Ag2PbSiO4 (I-4)

Ag2PbSiO4 was built from Ag2CdSiO4 (I-4) by replacing Cd by Pb.

Structure relaxed by r2SCAN in the program VASP. Also run on that structure: the hybrid HSE06 (VASP). Relaxed separately: PBEsol (VASP) and the machine-learned potential MACE-MPA-0.

Computing times, on virtual CPUs of a shared Intel Xeon server
Method | k-points | One run
r2SCAN (VASP) | 9×9×9 | 4.1 min on 2 CPUs
PBEsol (VASP) | 9×9×9 | 3 min on 1 CPU
r2SCAN+D3(BJ) (VASP) | 9×9×9 | 4.9 min on 2 CPUs
rMGGAC (VASP) | 9×9×9 | 2.4 min on 8 CPUs
HSE06 (VASP) | 8×8×8 | 50 min on 16 CPUs
HSE12s (VASP) | 5×5×5 | 29 min on 16 CPUs
MACE-MPA-0 | n/a | under 1 s on 1 CPU
One run is the wall time to compute the 8-atom cell from scratch, at fixed geometry with those k-points, plus any analysis of its bands, orbitals and charges, which differs between methods. HSE06 (VASP) takes its exact exchange from every second k-point along each axis.

A machine-learned potential finds that this structure, once disturbed, distorts and gains at least 53 meV per atom. Spin-orbit coupling is left out of the properties listed below, though the crystal holds Pb.

Tetragonal, I-4 (No. 82), with a = 6.165 Å, c = 6.071 Å
O 8g (0.145, 0.340, 0.090)
Si 2c (0, 1/2, 1/4)
Ag 2a (0, 0, 0), 2d (1/2, 0, 1/4)
Pb 2b (0, 0, 1/2)

Si has 4 O at 1.65 Å; Ag has 4 O at 2.35 to 2.46 Å; Pb has 4 O at 2.46 Å.

Property | Method and value
Band gap (eV) | r2SCAN gives 1.80, HSE06 gives 2.64, PBEsol gives 1.40
Formation energy (eV/atom) | r2SCAN gives −1.450, PBEsol gives −1.308, MACE-MPA-0 gives −1.389
Volume per atom (Å³) | r2SCAN gives 14.42, PBEsol gives 14.13, MACE-MPA-0 gives 15.01
Harmonic-mean electron mass (m_e) | r2SCAN gives 0.929, PBEsol gives 0.785
Harmonic-mean hole mass (m_e) | r2SCAN gives 1.46, PBEsol gives 1.39

In r2SCAN the gap is indirect; the valence edge is mainly O p and Ag d.

At 0 K, MACE-MPA-0 finds it unstable, with imaginary vibration at the zone centre (down to 42i cm⁻¹).